Relaxed structures: MgZn2O3

One point defect at a time was put into MgZn2O3: O vacancy (site 2 of 6); O vacancy (site 4 of 6); Zn-on-Mg antisite (site 2 of 2). The perfect cell has 36 atoms. Its lattice was held, and the atoms relaxed.

A neutral O vacancy (site 2 of 6) in MgZn2O3 (Cm), 36-atom cell, relaxed in PBE:
35
Lattice="-1.9287 0 7.4921 -5.9643 -4.9409 -0.0257 5.9643 -4.9409 0.0257" pbc="T T T"
O -2.221 -4.89 0.106
O 3.743 -3.344 0.132
O 0.984 -1.647 0.542
O 0.977 -8.224 0.551
O 0.977 -4.952 0.551
Mg -5.046 -4.938 1.623
Mg 0.918 -3.297 1.649
Mg 0.893 -6.588 1.673
Zn -1.927 -1.647 1.884
Zn -1.868 -8.25 2.087
Zn -1.868 -4.925 2.087
O -0.868 -6.588 2.621
O 5.1 -4.977 2.596
O -0.865 -3.258 2.57
O 2.341 -6.588 3.033
O -3.645 -4.939 3.031
O 2.32 -3.296 3.057
Zn -3.722 -6.588 4.163
Zn 2.247 -4.954 4.182
Zn -3.717 -3.281 4.156
Zn -6.47 -4.921 4.519
Zn -0.505 -3.314 4.545
Zn -0.535 -6.588 4.598
O 0.446 -1.647 5.137
O 0.483 -8.219 5.178
O 0.483 -4.957 5.178
O -2.273 -3.301 5.533
O -2.304 -6.588 5.559
O 3.692 -4.933 5.558
Mg -2.375 -8.241 6.648
Mg -2.375 -4.934 6.648
Mg -2.234 -1.647 6.561
Zn -5.112 -6.588 7.079
Zn 0.882 -5.123 7.186
Zn -5.082 -3.112 7.161

A neutral O vacancy (site 4 of 6) in MgZn2O3 (Cm), 36-atom cell, relaxed in PBE:
35
Lattice="-1.9287 0 7.4921 -5.9643 -4.9409 -0.0257 5.9643 -4.9409 0.0257" pbc="T T T"
O 3.749 -6.567 0.119
O -2.208 -4.941 0.107
O 3.749 -3.315 0.119
O 0.968 -8.232 0.546
O 1.003 -4.941 0.51
O 0.968 -1.65 0.546
Mg -5.04 -4.941 1.629
Mg 0.934 -6.579 1.652
Mg 0.934 -3.303 1.652
Zn -1.859 -8.245 2.101
Zn -1.847 -4.941 2.094
Zn -1.859 -1.637 2.101
O -0.825 -6.582 2.628
O 5.132 -4.941 2.622
O -0.825 -3.3 2.628
O -3.624 -4.941 3.025
O 2.326 -6.558 3.076
O 2.326 -3.324 3.076
Zn -3.697 -6.592 4.16
Zn -3.697 -3.29 4.16
Zn 2.071 -4.941 4.281
Zn -6.513 -4.941 4.54
Zn -0.43 -6.445 4.61
Zn -0.43 -3.437 4.61
O 0.461 -8.205 5.114
O 0.461 -1.677 5.114
O -2.236 -6.572 5.527
O -2.236 -3.31 5.527
O 3.641 -4.941 5.55
Mg -2.369 -8.229 6.625
Mg -2.378 -4.941 6.64
Mg -2.369 -1.653 6.625
Zn 0.796 -4.941 6.937
Zn -5.156 -6.597 7.069
Zn -5.156 -3.285 7.069

A neutral Zn-on-Mg antisite (site 2 of 2) in MgZn2O3 (Cm), 36-atom cell, relaxed in PBE:
36
Lattice="-1.9287 0 7.4921 -5.9643 -4.9409 -0.0257 5.9643 -4.9409 0.0257" pbc="T T T"
O 3.778 -6.588 0.123
O -2.204 -4.94 0.107
O 3.761 -3.295 0.132
O 0.979 -8.246 0.535
O 0.979 -4.93 0.535
O 0.975 -1.647 0.555
Zn 0.911 -6.588 1.649
Mg -5.041 -4.937 1.639
Mg 0.924 -3.297 1.665
Zn -1.853 -8.242 2.082
Zn -1.853 -4.934 2.082
Zn -1.851 -1.647 2.072
O -0.859 -6.588 2.609
O 5.125 -4.943 2.626
O -0.84 -3.292 2.6
O 2.346 -6.588 3.046
O -3.623 -4.941 3.024
O 2.341 -3.294 3.049
Zn -3.711 -6.588 4.157
Zn 2.252 -4.938 4.181
Zn -3.712 -3.297 4.156
Zn -6.493 -4.939 4.545
Zn -0.523 -6.588 4.575
Zn -0.528 -3.295 4.571
O 0.472 -8.235 5.125
O 0.472 -4.941 5.125
O 0.468 -1.647 5.128
O -2.282 -6.588 5.541
O -2.282 -3.297 5.544
O 3.683 -4.938 5.569
Mg -2.376 -8.229 6.639
Mg -2.376 -4.947 6.639
Mg -2.358 -1.647 6.635
Zn -5.151 -6.588 7.08
Zn 0.826 -4.949 7.1
Zn -5.139 -3.286 7.074
